Relaxed structures: CuInS2

In CuInS2, one Cu atom in 8 was replaced by As or Se. All runs used one cell of 32 atoms, in which the atoms and the lattice relaxed.

As substituting for Cu in CuInS2 (I-42d), 1 in 8, relaxed in r2SCAN:
32
Lattice="5.5621 5.5363 -0.127 -5.5155 5.4899 -0.1119 -0.0387 -5.7566 11.5067" pbc="T T T"
Cu 0.044 0.093 0.019
S 1.529 4.53 0.94
S -1.227 6.96 1.209
S -4.407 4.094 1.336
S -1.293 1.497 1.426
As -0.455 3.436 2.614
In -2.535 5.228 2.581
Cu 0.032 8.218 2.673
In 2.872 5.449 2.795
S 1.278 6.839 4.121
S 1.563 1.194 4.218
S 4.163 3.878 4.215
S -1.636 3.696 4.708
Cu 2.817 2.524 5.575
In 0.17 -0.213 5.674
In 0.03 5.282 5.659
Cu -2.948 2.23 5.882
S 1.628 3.939 6.998
S 4.007 1.219 7.099
S -1.472 1.031 7.153
S 1.486 -1.652 7.253
In 0.02 2.618 8.36
Cu 2.808 -0.204 8.474
Cu -2.744 -0.263 8.592
In -0.06 -2.966 8.678
S 1.368 1.068 9.768
S -1.304 4.148 9.809
S -4.143 1.013 9.955
S -1.44 -1.455 10.078
Cu -0.048 0.002 11.208
In -2.647 2.565 11.211
In 2.632 2.559 11.273

As substituting for Cu in CuInS2 (I-42d), 1 in 8, relaxed in PBEsol:
32
Lattice="5.5097 5.5072 -0.1172 -5.463 5.4605 -0.1016 -0.0393 -5.7075 11.3921" pbc="T T T"
Cu 0.041 0.07 0.016
S 1.453 4.477 0.959
S -1.185 6.923 1.224
S -4.378 4.077 1.343
S -1.259 1.441 1.371
As -0.394 3.379 2.575
In -2.482 5.176 2.584
Cu 0.033 8.192 2.67
In 2.849 5.428 2.778
S 1.529 1.226 4.149
S 1.28 6.855 4.087
S 4.118 3.839 4.194
S -1.618 3.698 4.687
Cu 2.769 2.515 5.522
In 0.165 -0.19 5.618
In 0.041 5.285 5.614
Cu -2.925 2.244 5.835
S 1.637 3.93 6.938
S 3.94 1.234 7.03
S -1.488 1.038 7.09
S 1.492 -1.621 7.187
In 0.007 2.627 8.285
Cu 2.779 -0.179 8.396
Cu -2.723 -0.253 8.513
In -0.066 -2.932 8.593
S 1.359 1.069 9.679
S -1.311 4.161 9.735
S -4.109 0.989 9.861
S -1.419 -1.398 9.987
Cu -0.038 0.031 11.108
In -2.63 2.549 11.119
In 2.613 2.574 11.18

As substituting for Cu in CuInS2 (I-42d), 1 in 8, relaxed in r2SCAN+D4:
32
Lattice="5.5299 5.5106 -0.1353 -5.4868 5.4678 -0.1094 -0.0478 -5.7383 11.4735" pbc="T T T"
Cu 0.048 0.105 0.031
S 1.52 4.514 0.928
S -1.225 6.933 1.203
S -4.386 4.074 1.335
S -1.267 1.5 1.434
As -0.435 3.435 2.616
In -2.523 5.208 2.575
Cu 0.031 8.182 2.662
In 2.861 5.424 2.779
S 1.257 6.8 4.095
S 1.533 1.193 4.188
S 4.133 3.851 4.198
S -1.649 3.666 4.692
Cu 2.787 2.509 5.545
In 0.015 5.25 5.633
In 0.169 -0.217 5.657
Cu -2.948 2.198 5.868
S 1.613 3.918 6.966
S -1.471 1.016 7.134
S 3.967 1.209 7.064
S 1.473 -1.657 7.23
In 0.012 2.607 8.33
Cu 2.786 -0.21 8.443
Cu -2.738 -0.269 8.57
In -0.074 -2.959 8.651
S 1.352 1.055 9.732
S -1.301 4.134 9.778
S -4.132 1.001 9.924
S -1.444 -1.454 10.054
Cu -0.06 0.003 11.171
In 2.611 2.534 11.241
In -2.64 2.551 11.169

Se substituting for Cu in CuInS2 (I-42d), 1 in 8, relaxed in r2SCAN:
32
Lattice="5.4957 5.584 -0.0368 -5.464 5.5518 -0.0183 -0.0339 -5.6237 11.4996" pbc="T T T"
In 2.738 8.263 -0.003
S 1.327 4.255 1.178
S -1.212 1.234 1.282
S -4.308 4.13 1.342
S -1.162 7.069 1.268
In -2.678 5.573 2.62
In 2.783 5.515 2.737
Cu 0.042 8.349 2.802
Se -0.793 3.898 3.248
S 4.116 3.978 4.234
S 1.395 7.05 4.234
S 1.482 1.389 4.272
S -1.723 4.16 5.264
In 0.116 -0.138 5.648
Cu 2.795 2.681 5.642
In 0.155 5.643 5.898
Cu -2.932 2.398 6.017
S 1.659 4.085 7.13
S -1.452 1.122 7.201
S 3.965 1.444 7.23
S 1.409 -1.529 7.3
In 0.041 2.698 8.435
Cu 2.721 -0.037 8.506
Cu -2.715 -0.146 8.666
In -0.104 -2.813 8.784
S -1.319 4.257 9.815
S 1.372 1.204 9.925
S -4.091 1.151 10.013
S -1.436 -1.294 10.194
In -2.681 2.786 11.308
Cu -0.012 5.431 11.312
Cu 0.036 0.052 11.4

Se substituting for Cu in CuInS2 (I-42d), 1 in 8, relaxed in PBEsol:
32
Lattice="5.4809 5.6114 -0.0796 -5.4096 5.5401 -0.0114 -0.1063 -5.6699 11.2089" pbc="T T T"
In -2.663 2.702 0.051
S 1.342 4.36 1.104
S -1.133 7.031 1.285
S -1.117 1.293 1.353
S -4.227 4.099 1.393
In -2.607 5.507 2.692
In 2.823 5.581 2.682
Cu 0.055 8.361 2.715
Se -0.379 3.953 3.017
S 1.371 1.458 4.131
S 4.069 3.959 4.131
S 1.361 7.081 4.098
S -1.946 4.064 4.838
In 0.087 -0.13 5.519
Cu 2.719 2.661 5.486
In 0.028 5.474 5.493
Cu -2.949 2.367 5.871
S 3.887 1.342 6.939
S 1.563 4.08 6.873
S -1.503 1.123 7.042
S 1.405 -1.537 7.126
In -0.001 2.712 8.244
Cu 2.7 -0.051 8.306
Cu -2.797 -0.182 8.413
In -0.165 -2.892 8.481
S -1.354 4.247 9.649
S 1.346 1.187 9.67
S -4.15 1.057 9.775
S -1.472 -1.32 9.879
Cu -0.056 0.063 11.046
In -2.722 2.674 11.034
Cu -0.013 5.401 11.087

Se substituting for Cu in CuInS2 (I-42d), 1 in 8, relaxed in r2SCAN+D4:
32
Lattice="5.4757 5.6305 -0.0747 -5.412 5.5664 -0.0069 -0.1018 -5.6826 11.323" pbc="T T T"
In 2.803 8.33 -0.008
S 1.33 4.314 1.129
S -1.152 1.258 1.342
S -1.135 7.101 1.254
S -4.213 4.13 1.395
In -2.606 5.595 2.65
In 2.786 5.569 2.684
Cu 0.065 8.395 2.751
Se -0.567 3.994 3.162
S 1.37 7.079 4.149
S 1.402 1.434 4.166
S 4.078 4 4.157
S -1.927 4.125 5.029
Cu 2.731 2.693 5.524
In 0.113 -0.143 5.559
In 0.034 5.555 5.628
Cu -2.933 2.351 5.941
S 1.56 4.104 6.949
S 3.893 1.393 7.039
S -1.46 1.105 7.108
S 1.376 -1.555 7.204
In 0.013 2.71 8.31
Cu 2.685 -0.043 8.383
Cu -2.782 -0.175 8.507
In -0.17 -2.881 8.6
S -1.334 4.255 9.703
S 1.346 1.212 9.774
S -4.131 1.106 9.871
S -1.481 -1.336 10.004
In -2.717 2.744 11.126
Cu -0.034 0.051 11.179
Cu -0.016 5.428 11.178
